Relaxed structures: In3As2Sb

In In3As2Sb, one Sb atom in 4 was replaced by Si or S. All runs used one cell of 24 atoms, in which the atoms and the lattice relaxed.

Si substituting for Sb in In3As2Sb (P3m1), 1 in 4, relaxed in PBEsol (VASP):
{"group": "P3m1", "cell": {"a": 8.721, "c": 10.805}, "sites": [["As", "1b", "1/3", "2/3", 0.6595], ["As", "1c", "2/3", "1/3", 0.3421], ["As", "3d", 0.1644, 0.3287, 0.3374], ["As", "3d", 0.332, 0.166, 0.6633], ["In", "1a", 0, 0, 0.2442], ["In", "1b", "1/3", "2/3", 0.9029], ["In", "1c", "2/3", "1/3", 0.5869], ["In", "3d", 0.0014, 0.5007, 0.2633], ["In", "3d", 0.1658, 0.3316, 0.5812], ["In", "3d", 0.3088, 0.1544, 0.9058], ["Sb", "3d", 0.5031, 0.0062, 0.0023], ["Si", "1a", 0, 0, 0.0044]]}

S substituting for Sb in In3As2Sb (P3m1), 1 in 4, relaxed in PBEsol (VASP):
{"group": "P3m1", "cell": {"a": 8.8, "c": 10.699}, "sites": [["As", "1b", "1/3", "2/3", 0.6483], ["As", "1c", "2/3", "1/3", 0.3461], ["As", "3d", 0.165, 0.33, 0.3327], ["As", "3d", 0.3284, 0.1642, 0.6631], ["In", "1a", 0, 0, 0.2516], ["In", "1b", "1/3", "2/3", 0.8935], ["In", "1c", "2/3", "1/3", 0.5955], ["In", "3d", 0.1647, 0.3294, 0.5805], ["In", "3d", 0.3252, 0.1626, 0.9088], ["In", "3d", 0.5009, 0.0018, 0.2667], ["S", "1a", 0, 0, 0.9983], ["Sb", "3d", 0.0054, 0.5027, 0.0038]]}
